Relaxed structures: CaAu4In2

Biaxial strain was applied to CaAu4In2 in the (100) plane. Positive strain is tensile. Indices refer to the conventional cell of the ordered crystal (I4/mmm). The atoms and the rest of the lattice relaxed, so that the only stress is the imposed one.

CaAu4In2 (I4/mmm), -1% biaxial strain in the (100) plane, relaxed in r2SCAN (VASP):
{"group": "Immm", "cell": {"a": 5.707, "b": 7.031, "c": 7.176}, "sites": [["Au", "8l", 0, 0.3012, 0.3033], ["Ca", "2a", 0, 0, 0], ["In", "4f", 0.2489, 0.5, 0]]}

CaAu4In2 (I4/mmm), -1% biaxial strain in the (100) plane, relaxed in PBEsol (VASP):
{"group": "Immm", "cell": {"a": 5.636, "b": 6.979, "c": 7.124}, "sites": [["Au", "8l", 0, 0.3017, 0.3038], ["Ca", "2a", 0, 0, 0], ["In", "4f", 0.2489, 0.5, 0]]}

CaAu4In2 (I4/mmm), -2% biaxial strain in the (100) plane, relaxed in r2SCAN (VASP) (doubtful):
{"group": "Immm", "cell": {"a": 5.65, "b": 6.96, "c": 7.251}, "sites": [["Au", "8l", 0, 0.3001, 0.3042], ["Ca", "2a", 0, 0, 0], ["In", "4f", 0.248, 0.5, 0]]}

CaAu4In2 (I4/mmm), -2% biaxial strain in the (100) plane, relaxed in PBEsol (VASP):
{"group": "Immm", "cell": {"a": 5.579, "b": 6.909, "c": 7.199}, "sites": [["Au", "8l", 0, 0.3007, 0.3048], ["Ca", "2a", 0, 0, 0], ["In", "4f", 0.2479, 0.5, 0]]}

CaAu4In2 (I4/mmm), -3% biaxial strain in the (100) plane, relaxed in r2SCAN (VASP) (doubtful):
{"group": "Immm", "cell": {"a": 5.592, "b": 6.889, "c": 7.325}, "sites": [["Au", "8l", 0, 0.2991, 0.3051], ["Ca", "2a", 0, 0, 0], ["In", "4f", 0.2472, 0.5, 0]]}

CaAu4In2 (I4/mmm), -3% biaxial strain in the (100) plane, relaxed in PBEsol (VASP):
{"group": "Immm", "cell": {"a": 5.522, "b": 6.838, "c": 7.272}, "sites": [["Au", "8l", 0, 0.2996, 0.3054], ["Ca", "2a", 0, 0, 0], ["In", "4f", 0.2471, 0.5, 0]]}

CaAu4In2 (I4/mmm), -3% biaxial strain in the (100) plane, other dimensions held, relaxed in r2SCAN (VASP):
{"group": "Immm", "cell": {"a": 5.592, "b": 6.889, "c": 7.102}, "sites": [["Au", "8l", 0, 0.3001, 0.3032], ["Ca", "2a", 0, 0, 0], ["In", "4f", 0.2483, 0.5, 0]]}

CaAu4In2 (I4/mmm), -3% biaxial strain in the (100) plane, other dimensions held, relaxed in PBEsol (VASP):
{"group": "Immm", "cell": {"a": 5.522, "b": 6.838, "c": 7.05}, "sites": [["Au", "8l", 0, 0.3005, 0.3036], ["Ca", "2a", 0, 0, 0], ["In", "4f", 0.2482, 0.5, 0]]}
